Computed properties of BaCaMg2O4 (P4/mmm)

This crystal was built from SrCaCd2O4 (P4/mmm; itself made from CaCuO2 by substitution) by replacing Sr by Ba, then replacing Cd by Mg.

How was it computed?
PBE: plane-wave DFT (VASP), gave the structure
MACE-MPA-0: machine-learned potential, relaxed for itself

Computing times, on virtual CPUs of a shared server
Method | k-points | One run
PBE (VASP) | 8×8×5 | 90 s on 1 CPU
MACE-MPA-0 | n/a | 1 s on 1 CPU
One run is the wall time to compute the 8-atom cell from scratch, at fixed geometry with those k-points, plus any analysis of its bands, orbitals and charges, which differs between methods.

A machine-learned potential finds that this structure, once disturbed, distorts and gains at least 76 meV per atom.

Where are the atoms?
The crystal is tetragonal (P4/mmm). Its primitive cell in extended XYZ format, in Å:
8
Lattice="4.0791 0 0 0 4.0791 0 0 0 7.0242" pbc="T T T"
O 2.04 0 5.091
O 0 2.04 5.091
O 2.04 0 1.933
O 0 2.04 1.933
Ca 2.04 2.04 3.512
Ba 2.04 2.04 0
Mg 0 0 5.068
Mg 0 0 1.957

Ba has 8 O at 2.81 Å; Ca has 8 O at 2.58 Å; Mg has 4 O at 2.04 Å.

What does the calculation predict?
Property | Method and value
Band gap (eV) | PBE gives 0.40
Formation energy (eV/atom) | PBE gives −2.399, MACE-MPA-0 gives −2.520
Volume per atom (Å³) | PBE gives 14.61, MACE-MPA-0 gives 14.56
Bulk modulus (GPa) | MACE-MPA-0 gives 88
Harmonic-mean electron mass (m_e) | PBE gives 0.287
Harmonic-mean hole mass (m_e) | PBE gives 0.95

In PBE the gap is indirect; the valence edge is mainly O p; the conduction edge is mainly Mg s, Ba d and O s.

What is known of its stability?
At 0 K, MACE-MPA-0 finds it unstable, with imaginary vibration at the zone centre (down to 171i cm⁻¹).